Ti3Mo3CN2 (P31m)

Ti3Mo3CN2 was modelled from Zr6CN2 (P-31m) by making a 1 + 1 superlattice of Zr and Ti (0001) planes, then replacing Zr by Mo.

r2SCAN: meta-GGA DFT (our DFT code), gave the structure
HSE06: hybrid DFT (our DFT code), at the r2SCAN geometry
PBEsol: plane-wave DFT (our DFT code), relaxed for itself

Computing times, on virtual CPUs of a shared AMD EPYC server
Method | k-points | One run
r2SCAN (our DFT code) | 7×7×7 | 57 s on 1 CPU
r2SCAN (GPAW) | 7×7×7 | not given
PBEsol (our DFT code) | 7×7×7 | 31 s on 1 CPU
r2SCAN+D3(BJ)-ATM (our DFT code) | 7×7×7 | 38 s on 1 CPU
HSE06 (our DFT code) | 7×7×7 | 93 s on 6 CPUs
One run is the wall time to compute the 9-atom cell from scratch, at fixed geometry with those k-points, plus any analysis of its bands, orbitals and charges, which differs between methods.

The formation energy's elemental references include diamond-cubic C. HSE06 tends to make a metal's bands too wide and its moments too large, so a GGA is often nearer to measurement. The density of states is a broadened average over interpolated bands, and can be 20% or more from the value at the Fermi level itself.

The crystal is trigonal (P31m). Its primitive cell in JSON:
{"lattice_angstrom": [[0.0, 0.0, 4.7132], [5.202, 0.0, 0.0], [-2.601, 4.505, 0.0]], "species": ["C", "N", "N", "Ti", "Ti", "Ti", "Mo", "Mo", "Mo"], "fractional": [[0.0, 0.0, 0.0], [0.0093, 0.3333, 0.6667], [0.0093, 0.6667, 0.3333], [0.2472, 0.6656, 0.6656], [0.2472, 0.3344, 0.0], [0.2472, 0.0, 0.3344], [0.7467, 0.335, 0.335], [0.7467, 0.665, 0.0], [0.7467, 0.0, 0.665]]}

At 0 K, PBEsol finds no imaginary vibration at the zone centre.

Property | Method and value
Formation energy (eV/atom) | r2SCAN gives −0.838, PBEsol gives −0.849
Volume per atom (Å³) | r2SCAN gives 12.27, PBEsol gives 12.06
Bulk modulus (GPa) | PBEsol gives 242
Density of states at E_F (states/eV per atom) | r2SCAN gives 0.39, HSE06 gives 0.31, PBEsol gives 0.37

It has no band gap in r2SCAN, and the states at the Fermi level are mainly Mo d and Ti d. It has none in HSE06 either.